Mn4RhCo3 (I4/mmm)

The starting structure is a calculated one from the Alexandria database (agm006078918).

Structure relaxed by r2SCAN in our DFT code. Also run on that structure: the hybrid HSE06 (our DFT code) and PBEsol+SOC (VASP). Relaxed separately: PBEsol (our DFT code).

Computing times, on virtual CPUs of a shared AMD EPYC server
Method | k-points | One run
r2SCAN (our DFT code) | 9×9×9 | 1.7 min on 1 CPU
r2SCAN (VASP) | 9×9×9 | not given
PBEsol (our DFT code) | 9×9×9 | 62 s on 1 CPU
PBEsol+SOC (VASP) | 9×9×9 | not given
r2SCAN+rVV10 (our DFT code) | 9×9×9 | 76 s on 1 CPU
HSE06 (our DFT code) | 9×9×9 | 59 s on 16 CPUs
PBEsol+DMFT (w2dynamics) | 8×8×8 | not given
One run is the wall time to compute the 8-atom cell from scratch, at fixed geometry with those k-points, plus any analysis of its bands, orbitals and charges, which differs between methods. DMFT's k-points and times are for primitive cells, which can have fewer atoms, and one run covers its bands and all the iterations of its loop.

r2SCAN tends to overstate a metal's moments. The formation energy's elemental references include antiferromagnetic fcc Mn. HSE06 tends to make a metal's bands too wide and its moments too large, so a GGA is often nearer to measurement. The density of states is a broadened average over interpolated bands, and can be 20% or more from the value at the Fermi level itself. Bulk Mn4RhCo3 was computed with parallel spins. At its relaxed geometry under PBEsol, one antiparallel start ends about 65 meV per magnetic atom higher, and no other order was tried.

The crystal is tetragonal (I4/mmm). Its primitive cell in POSCAR format:
Mn4RhCo3
1.0
0 -4.0842 0
-4.0842 0 0
2.0421 -2.0421 -5.8111
Mn Co Rh
4 3 1
Direct
0.6292 0.8708 0.7416
0.3708 0.1292 0.2584
0.1292 0.3708 0.7416
0.8708 0.6292 0.2584
0 0 0
0.2497 0.7503 0.5006
0.7503 0.2497 0.4994
0.5 0.5 0

Property | r2SCAN | HSE06 | PBEsol | PBEsol+SOC
Formation energy (eV/atom) | −0.197 | n/a | 0.023 | n/a
Spin moment per atom (μB) | 2.05 | 2.57 | 2.00 | 2.02
Volume per atom (Å³) | 12.12 | n/a | 11.69 | n/a
Bulk modulus (GPa) | n/a | n/a | 219 | n/a
Density of states at E_F (states/eV per atom) | 0.72 | 0.45 | 0.75 | 0.79
Shear modulus (GPa) | n/a | n/a | 106 | n/a

It has no band gap in r2SCAN, and the states at the Fermi level are mainly Mn d and Co d. It has none in HSE06 either. Dynamical mean-field theory (PBEsol+DMFT in w2dynamics; U = 7.3 eV and J = 0.88 eV on Co d; U = 6 eV and J = 0.76 eV on Mn d; U = 4.5 eV and J = 0.67 eV on Rh d) describes the paramagnet at 600 K. Such results depend on U and J. The paramagnet is a bad metal, in which d electrons of Mn scatter too strongly to form quasiparticles, so it has no mass enhancement. It has unscreened d moments of up to 3.4 μB.

At 0 K, PBEsol finds no imaginary vibration at the zone centre.